Relaxed structures: Y2RhNiAl

The outermost plane of Al on both faces of a (100) film of Y2RhNiAl was replaced by Zn, Ga or In. The film has 20 atoms in its cell. They relaxed, at the in-plane lattice that an earlier step gave it.

A (100) film of Y2RhNiAl, about 8 Å thick (on the ordered crystal's own axes), relaxed in PBEsol:
20
Lattice="8.3254 0 0 0 5.4995 0 0 0 19.1771" pbc="T T F"
Al 0 0.036 6.473
Y 1.826 2.749 6.455
Y 6.5 2.749 6.455
Rh 4.163 1.23 6.735
Ni 4.163 4.214 6.773
Ni 0 1.447 8.444
Rh 0 3.963 8.399
Y 2.477 0.02 8.572
Y 5.848 0.02 8.572
Al 4.163 2.75 8.676
Al 0 0 10.501
Y 1.686 2.769 10.605
Y 6.64 2.769 10.605
Ni 4.163 4.196 10.733
Rh 4.163 1.213 10.778
Ni 0 1.464 12.404
Rh 0 3.98 12.443
Al 4.163 2.786 12.704
Y 2.337 5.499 12.722
Y 5.988 5.499 12.722

A (100) film of Y2RhNiAl, about 8 Å thick (on the ordered crystal's own axes), with Zn for the outermost Al, relaxed in PBEsol:
20
Lattice="8.3254 0 0 0 5.4995 0 0 0 19.2671" pbc="T T F"
Zn 0 0.06 6.546
Y 1.85 2.763 6.543
Y 6.476 2.763 6.543
Rh 4.163 1.226 6.8
Ni 4.163 4.222 6.839
Ni 0 1.45 8.519
Rh 0 3.923 8.458
Y 2.468 0.013 8.628
Y 5.857 0.013 8.628
Al 4.163 2.746 8.731
Al 0 5.496 10.536
Y 1.694 2.762 10.639
Y 6.631 2.762 10.639
Ni 4.163 4.199 10.748
Rh 4.163 1.173 10.809
Ni 0 1.472 12.428
Rh 0 3.976 12.467
Y 2.313 0.013 12.724
Y 6.012 0.013 12.724
Zn 4.163 2.81 12.721

A (100) film of Y2RhNiAl, about 8 Å thick (on the ordered crystal's own axes), with Ga for the outermost Al, relaxed in PBEsol:
20
Lattice="8.3254 0 0 0 5.4995 0 0 0 19.2671" pbc="T T F"
Ga 0 0.06 6.521
Y 1.817 2.75 6.508
Y 6.509 2.75 6.508
Rh 4.163 1.233 6.769
Ni 4.163 4.215 6.81
Ni 0 1.446 8.517
Rh 0 3.945 8.465
Y 2.475 0.017 8.61
Y 5.851 0.017 8.61
Al 4.163 2.745 8.711
Al 0 5.495 10.556
Y 1.688 2.767 10.657
Y 6.637 2.767 10.657
Ni 4.163 4.196 10.75
Rh 4.163 1.196 10.802
Ni 0 1.466 12.457
Rh 0 3.983 12.498
Ga 4.163 2.809 12.746
Y 2.346 0 12.759
Y 5.979 0 12.759

A (100) film of Y2RhNiAl, about 8 Å thick (on the ordered crystal's own axes), with In for the outermost Al, relaxed in PBEsol:
20
Lattice="8.3254 0 0 0 5.4995 0 0 0 19.2671" pbc="T T F"
In 0 0.035 6.269
Y 1.833 2.767 6.493
Y 6.492 2.767 6.493
Rh 4.163 1.235 6.771
Ni 4.163 4.225 6.811
Ni 0 1.442 8.534
Rh 0 3.913 8.5
Y 2.471 0.024 8.613
Y 5.854 0.024 8.613
Al 4.163 2.748 8.711
Al 0 5.498 10.556
Y 1.691 2.773 10.654
Y 6.634 2.773 10.654
Ni 4.163 4.191 10.733
Rh 4.163 1.163 10.767
Ni 0 1.475 12.456
Rh 0 3.984 12.496
Y 2.33 0.017 12.774
Y 5.996 0.017 12.774
In 4.163 2.785 12.998
